Crystal record: La2PbSnS6 (I4/m)

La2PbSnS6 was built from La2PbGeO6 (I4/m; itself made from LaAlO3 by substitution) by replacing Ge by Sn, then replacing O by S.

How was it computed?
PBE: plane-wave DFT (VASP), gave the structure
MACE-MPA-0: machine-learned potential, relaxed for itself

Computing times, on virtual CPUs of a shared server
Method | k-points | One run
PBE (VASP) | 6×6×6 | 3 min on 4 CPUs
MACE-MPA-0 | n/a | under 1 s on 1 CPU
One run is the wall time to compute the 10-atom cell from scratch, at fixed geometry with those k-points, plus any analysis of its bands, orbitals and charges, which differs between methods.

A machine-learned potential finds that this structure, once disturbed, distorts and gains at least 229 meV per atom. Spin-orbit coupling is left out of the properties listed below, though the crystal holds Pb. The formation energy's elemental references include the S8 molecule.

Where are the atoms?
data_La2PbSnS6
_symmetry_space_group_name_H-M 'I4/m'
_symmetry_Int_Tables_number 87
_cell_length_a 7.129
_cell_length_b 7.129
_cell_length_c 10.263
_cell_angle_alpha 90
_cell_angle_beta 90
_cell_angle_gamma 90
loop_
_atom_site_label
_atom_site_fract_x
_atom_site_fract_y
_atom_site_fract_z
S1 0.1686 0.3616 0
S2 0 0 0.26
Sn1 0 0 0.5
La1 0 0.5 0.25
Pb1 0 0 0

La has 8 S at 3.00 to 3.57 Å; Sn has 6 S at 2.46 to 2.56 Å; Pb has 6 S at 2.67 to 2.84 Å.

What does the calculation predict?
Property | PBE | MACE-MPA-0
Band gap (eV) | 0.32 | n/a
Formation energy (eV/atom) | −1.052 | −1.041
Volume per atom (Å³) | 26.08 | 25.78
Harmonic-mean electron mass (m_e) | 0.877 | n/a
Harmonic-mean hole mass (m_e) | 0.52 | n/a

In PBE the gap is indirect; the valence edge is mainly S p and Pb s; the conduction edge is mainly Sn s and S p. The hybrid HSE06@PBE in the program GPAW has no result, as it didn't converge within the allowed steps.

What is known of its stability?
At 0 K, MACE-MPA-0 finds it unstable, with imaginary vibration at the zone centre (down to 130i cm⁻¹).